Relaxed structures: Ag2CdSiSe2Te2

The amount of Zn in Ag2CdSiSe2Te2 was varied, by putting it in place of one Ag atom in cells of 32 and 16 atoms. In each cell the atoms and the lattice relaxed.

Zn substituting for Ag in Ag2CdSiSe2Te2 (C2), 12.5% Zn, relaxed in r2SCAN:
32
Lattice="-2.6226 6.1862 5.558 -2.6125 -6.1269 5.4969 13.439 -0.0108 -0.1065" pbc="T T T"
Zn 2.654 0.02 1.475
Se 7.249 -1.585 2.056
Se 0.642 1.389 2.079
Si 5.401 -2.827 2.637
Si -1.256 0.146 2.75
Se 3.528 -1.508 3.256
Se 10.42 1.465 3.308
Ag 1.494 -3.078 3.927
Ag 8.307 -0.022 3.949
Ag 1.432 3.046 3.965
Te 6.155 -4.317 4.572
Te 6.236 1.735 4.623
Te -0.486 -1.306 4.676
Te -0.504 4.874 4.785
Cd 10.825 -3.03 5.377
Cd 4.054 0.083 5.454
Cd 10.776 3.09 5.46
Te 1.984 -4.413 6.314
Te 8.712 4.87 6.294
Te 8.762 -1.316 6.367
Te 1.978 1.795 6.363
Ag 6.707 -3.087 6.989
Ag 6.708 3.067 7.004
Ag -0.011 -0.009 7.071
Se 4.557 -1.634 7.522
Se -2.109 1.482 7.668
Si 2.771 -2.883 8.26
Si -3.937 0.264 8.341
Se 0.964 -1.624 8.905
Se 7.664 1.47 8.885
Ag 5.464 0.008 9.381
Cd 1.506 0.046 10.966

Zn substituting for Ag in Ag2CdSiSe2Te2 (C2), 12.5% Zn, relaxed in PBEsol:
32
Lattice="-2.5992 6.1131 5.5022 -2.6038 -6.0988 5.4842 13.2385 0.0057 -0.1619" pbc="T T T"
Zn 2.604 0.016 1.453
Se 7.172 -1.574 2.015
Se 0.628 1.399 2.059
Si 5.312 -2.81 2.61
Si -1.267 0.145 2.733
Se 3.433 -1.501 3.235
Se 10.189 1.468 3.241
Ag 1.449 -3.059 3.904
Ag 8.158 -0.037 3.883
Ag 1.412 3.005 3.931
Te 6.058 -4.31 4.535
Te 6.141 1.703 4.562
Te -0.496 -1.315 4.653
Te -0.506 4.802 4.721
Cd 10.644 -3.01 5.304
Cd 3.992 0.072 5.405
Cd 10.609 3.067 5.371
Te 1.913 -4.395 6.247
Te 8.533 4.81 6.165
Te 8.575 -1.327 6.252
Te 1.904 1.743 6.282
Ag 6.586 -3.084 6.907
Ag 6.601 3.017 6.903
Ag -0.031 -0.04 7.011
Se 4.495 -1.63 7.443
Se -2.073 1.452 7.603
Si 2.697 -2.877 8.191
Si -3.915 0.235 8.277
Se 0.873 -1.623 8.836
Se 7.469 1.448 8.772
Ag 5.353 -0.025 9.284
Cd 1.449 0.009 10.891

Zn substituting for Ag in Ag2CdSiSe2Te2 (C2), 25% Zn, relaxed in r2SCAN:
16
Lattice="6.652 -3.0957 -0.1405 4.0035 3.128 5.4567 -2.6579 -6.1811 5.5459" pbc="T T T"
Zn 2.635 0.035 1.458
Se 7.277 -1.683 1.92
Si 5.345 -2.92 2.567
Se 3.502 -1.511 3.222
Ag 1.436 -3.053 3.967
Te 6.064 -4.378 4.542
Cd 4.053 -6.192 5.371
Cd 3.934 -0.011 5.468
Te 8.55 -1.338 6.173
Te 1.935 -4.464 6.339
Ag 6.539 -3.076 6.935
Se 4.449 -1.614 7.597
Si 2.647 -2.866 8.29
Se 7.479 -4.712 8.77
Ag 5.368 -6.191 9.364
Te 3.425 -4.395 10.233

Zn substituting for Ag in Ag2CdSiSe2Te2 (C2), 25% Zn, relaxed in PBEsol:
16
Lattice="6.5659 -3.0728 -0.1551 3.9363 3.0998 5.4046 -2.6294 -6.1198 5.5015" pbc="T T T"
Zn 2.593 0.024 1.439
Se 7.194 -1.648 1.9
Si 5.272 -2.896 2.541
Se 3.42 -1.514 3.203
Ag 1.396 -3.038 3.925
Te 6.005 -4.347 4.507
Cd 3.987 -6.131 5.314
Cd 3.882 0.002 5.403
Te 8.408 -1.344 6.102
Te 1.894 -4.423 6.252
Ag 6.432 -3.057 6.864
Se 4.411 -1.577 7.511
Si 2.592 -2.829 8.201
Se 7.329 -4.652 8.683
Ag 5.291 -6.143 9.288
Te 3.379 -4.363 10.129
